Relaxed structures: Fe3Ga

A uniaxial stress strained Fe3Ga along [001]. Positive strain is tensile. The atoms and the rest of the lattice relaxed, so that the only stress is the imposed one.

Fe3Ga (Pm-3m), -0.8% uniaxial strain along [001], spin-polarized, relaxed in PBE:
{"group": "P4/mmm", "cell": {"a": 3.67, "c": 3.627}, "sites": [["Fe", "1c", 0.5, 0.5, 0], ["Fe", "2e", 0, 0.5, 0.5], ["Ga", "1a", 0, 0, 0]]}

Fe3Ga (Pm-3m), -1.6% uniaxial strain along [001], spin-polarized, relaxed in PBE:
{"group": "P4/mmm", "cell": {"a": 3.683, "c": 3.597}, "sites": [["Fe", "1c", 0.5, 0.5, 0], ["Fe", "2e", 0, 0.5, 0.5], ["Ga", "1a", 0, 0, 0]]}

Fe3Ga (Pm-3m), -2.4% uniaxial strain along [001], spin-polarized, relaxed in PBE:
{"group": "P4/mmm", "cell": {"a": 3.697, "c": 3.568}, "sites": [["Fe", "1c", 0.5, 0.5, 0], ["Fe", "2e", 0, 0.5, 0.5], ["Ga", "1a", 0, 0, 0]]}

Fe3Ga (Pm-3m), -2.4% uniaxial strain along [001], other dimensions held, spin-polarized, relaxed in PBE:
{"group": "P4/mmm", "cell": {"a": 3.656, "c": 3.568}, "sites": [["Fe", "1c", 0.5, 0.5, 0], ["Fe", "2e", 0, 0.5, 0.5], ["Ga", "1a", 0, 0, 0]]}
